Relaxed structures: Sr2HfTiO6

Shear strain was applied to Sr2HfTiO6 between [010] and [100]. The strain is the decrease of the right angle between them, in hundredths of a radian. Only the atoms relaxed in the strained cells.

Sr2HfTiO6 (Pmm2), unstable to distortion according to a learned potential, relaxed in PBEsol (VASP):
{"group": "Pmm2", "cell": {"a": 4.011, "b": 7.932, "c": 4.058}, "sites": [["Hf", "1b", 0, 0.5, 0.9266], ["O", "1a", 0, 0, 0.4422], ["O", "1b", 0, 0.5, 0.4349], ["O", "1c", 0.5, 0, 0.9325], ["O", "1d", 0.5, 0.5, 0.9545], ["O", "2g", 0, 0.24, 0.9496], ["Sr", "2h", 0.5, 0.2389, 0.3975], ["Ti", "1a", 0, 0, 0.8952]]}

Sr2HfTiO6 (Pmm2), +1.5% shear strain between [010] and [100], relaxed in PBEsol (VASP):
{"group": "P2", "cell": {"a": 4.011, "b": 4.058, "c": 7.933, "beta": 90.86}, "sites": [["Hf", "1b", 0, 0.9266, 0.5], ["O", "1a", 0, 0.4422, 0], ["O", "1b", 0, 0.4349, 0.5], ["O", "1c", 0.5, 0.9325, 0], ["O", "1d", 0.5, 0.9545, 0.5], ["O", "2e", 0.001, 0.9496, 0.24], ["Sr", "2e", 0.4999, 0.3975, 0.2389], ["Ti", "1a", 0, 0.8952, 0]]}

Sr2HfTiO6 (Pmm2), +3% shear strain between [010] and [100], relaxed in PBEsol (VASP):
{"group": "P2", "cell": {"a": 4.011, "b": 4.058, "c": 7.933, "beta": 91.72}, "sites": [["Hf", "1b", 0, 0.9266, 0.5], ["O", "1a", 0, 0.4422, 0], ["O", "1b", 0, 0.4349, 0.5], ["O", "1c", 0.5, 0.9325, 0], ["O", "1d", 0.5, 0.9544, 0.5], ["O", "2e", 0.0021, 0.9495, 0.2401], ["Sr", "2e", 0.4999, 0.3976, 0.2389], ["Ti", "1a", 0, 0.8952, 0]]}

Sr2HfTiO6 (Pmm2), +4.5% shear strain between [010] and [100], relaxed in PBEsol (VASP):
{"group": "P2", "cell": {"a": 4.012, "b": 4.058, "c": 7.934, "beta": 92.58}, "sites": [["Hf", "1b", 0, 0.9266, 0.5], ["O", "1a", 0, 0.4422, 0], ["O", "1b", 0, 0.4348, 0.5], ["O", "1c", 0.5, 0.9324, 0], ["O", "1d", 0.5, 0.9542, 0.5], ["O", "2e", 0.0033, 0.9495, 0.2401], ["Sr", "2e", 0.4998, 0.3977, 0.2389], ["Ti", "1a", 0, 0.8953, 0]]}
